Relaxed structures: Mo2S2SeTe

In Mo2S2SeTe, every Mo atom was replaced by V or Nb. Each began in the structure of Mo2S2SeTe, and the atoms and the lattice relaxed within its symmetry.

V2S2SeTe (P3m1), spin-polarized, relaxed in PBE+D3(BJ) (GPAW):
{"group": "P3m1", "cell": {"a": 3.247, "c": 12.248}, "sites": [["S", "1c", "2/3", "1/3", 0.1266], ["S", "1c", "2/3", "1/3", 0.3636], ["Se", "1a", 0, 0, 0.8929], ["Te", "1a", 0, 0, 0.6066], ["V", "1a", 0, 0, 0.2451], ["V", "1c", "2/3", "1/3", 0.7652]]}

V2S2SeTe (P3m1), held on the lattice of Mo2S2SeTe, spin-polarized, relaxed in PBE+D3(BJ) (GPAW):
{"group": "P3m1", "cell": {"a": 3.259, "c": 12.611}, "sites": [["S", "1c", "2/3", "1/3", 0.1294], ["S", "1c", "2/3", "1/3", 0.3608], ["Se", "1a", 0, 0, 0.8893], ["Te", "1a", 0, 0, 0.6107], ["V", "1a", 0, 0, 0.2448], ["V", "1c", "2/3", "1/3", 0.765]]}
